Relaxed structures: PbSi3C2Ge2

In PbSi3C2Ge2 at 6 GPa, every Pb atom was replaced by Zr, Hf or Ta. Each began in the structure of PbSi3C2Ge2, and the atoms and the lattice relaxed at 6 GPa within its symmetry.

ZrSi3C2Ge2 (P3m1), at 6 GPa, relaxed in rev-vdW-DF2 (VASP):
{"group": "P3m1", "cell": {"a": 3.053, "c": 14.333}, "sites": [["C", "1a", 0, 0, 0.7008], ["C", "1b", "1/3", "2/3", 0.5276], ["Ge", "1b", "1/3", "2/3", 0.0131], ["Ge", "1c", "2/3", "1/3", 0.3181], ["Si", "1b", "1/3", "2/3", 0.1848], ["Si", "1b", "1/3", "2/3", 0.664], ["Si", "1c", "2/3", "1/3", 0.4881], ["Zr", "1a", 0, 0, 0.8554]]}

HfSi3C2Ge2 (P3m1), at 6 GPa, relaxed in rev-vdW-DF2 (VASP):
{"group": "P3m1", "cell": {"a": 3.029, "c": 14.54}, "sites": [["C", "1a", 0, 0, 0.7026], ["C", "1b", "1/3", "2/3", 0.5314], ["Ge", "1b", "1/3", "2/3", 0.0089], ["Ge", "1c", "2/3", "1/3", 0.3221], ["Hf", "1a", 0, 0, 0.8517], ["Si", "1b", "1/3", "2/3", 0.1812], ["Si", "1b", "1/3", "2/3", 0.6639], ["Si", "1c", "2/3", "1/3", 0.4901]]}

TaSi3C2Ge2 (P3m1), at 6 GPa, relaxed in rev-vdW-DF2 (VASP):
{"group": "P3m1", "cell": {"a": 2.973, "c": 14.924}, "sites": [["C", "1a", 0, 0, 0.7072], ["C", "1b", "1/3", "2/3", 0.539], ["Ge", "1b", "1/3", "2/3", 0.9979], ["Ge", "1c", "2/3", "1/3", 0.3308], ["Si", "1b", "1/3", "2/3", 0.1674], ["Si", "1b", "1/3", "2/3", 0.6662], ["Si", "1c", "2/3", "1/3", 0.4963], ["Ta", "1a", 0, 0, 0.8471]]}
